Cubic K2ZrRuO6 from first principles

K2ZrRuO6 was built from K2NbRuO6 (Fm-3m) by replacing Nb by Zr.

How was it computed?
The geometry is from r2SCAN (our DFT code, 500 eV cutoff) under symmetry constraints. Values from PBEsol (our DFT code) follow a separate relaxation.

Computing times, on virtual CPUs of a shared AMD EPYC server
Method | k-points | One run
r2SCAN (our DFT code) | 7×7×7 | 21 s on 1 CPU
PBEsol (our DFT code) | 7×7×7 | 16 s on 1 CPU
TM (VASP) | 7×7×7 | not given
TPSS (VASP) | 7×7×7 | not given
HSE06 (our DFT code) | 7×7×7 | 28 s on 6 CPUs
PBEsol+DMFT (w2dynamics) | 12×12×12 | not given
One run is the wall time to compute the 10-atom cell from scratch, at fixed geometry with those k-points, plus any analysis of its bands, orbitals and charges, which differs between methods. DMFT's k-points and times are for primitive cells, which can have fewer atoms, and one run covers its bands and all the iterations of its loop.

The resistivity is only the part that phonons cause in a perfect, ordered crystal, by the Boltzmann equation with harmonic phonons and no thermal expansion. In tests, half of 74 compounds measured 1.1 to 2 times r2SCAN's value, or 1.2 to 2.1 times PBEsol's, in part from their defects. A quarter measured more, carbides often several times as much, and a few about a third less than was computed. Oxides are less sure: in IrO₂, both functionals give only about a quarter of a clean crystal's value. A review of the runs doubts the band gap and formation energy from r2SCAN (our DFT code), TM (VASP), TPSS (VASP) and HSE06 (our DFT code), as a missing or small moment may come from starting with too little spin, or none.

Where are the atoms?
The crystal is cubic, Fm-3m (No. 225), with a = 7.995 Å. Its sites are O 24e (0, 0, 0.239); K 8c (1/4, 1/4, 1/4); Zr 4b (0, 0, 1/2); Ru 4a (0, 0, 0).

What does the calculation predict?
Method | Formation energy (eV/atom) | Volume per atom (Å³) | Resistivity from phonons at 300 K (mean over directions), in μΩ cm | Bulk modulus (GPa)
r2SCAN | −2.098 | 12.78 | 16.0 | n/a
PBEsol | −1.994 | 12.64 | 12.4 | 170

It has no band gap in r2SCAN, and the states at the Fermi level are mainly O p and Ru d. It has none in HSE06 either. Dynamical mean-field theory (PBEsol+DMFT in w2dynamics; U = 4.8 eV and J = 0.62 eV on Ru d; a static U of 8 eV on O p) describes the paramagnet at 600 K. Such results depend on U and J, and some true Mott insulators stay metals. The paramagnet is a metal whose quasiparticles are damped, so its mass enhancement is rough. It has a mass enhancement of 1.9 and unscreened d moments of up to 1.1 μB.

What is known of its stability?
At 0 K, r2SCAN finds no imaginary vibration in a supercell of 80 atoms.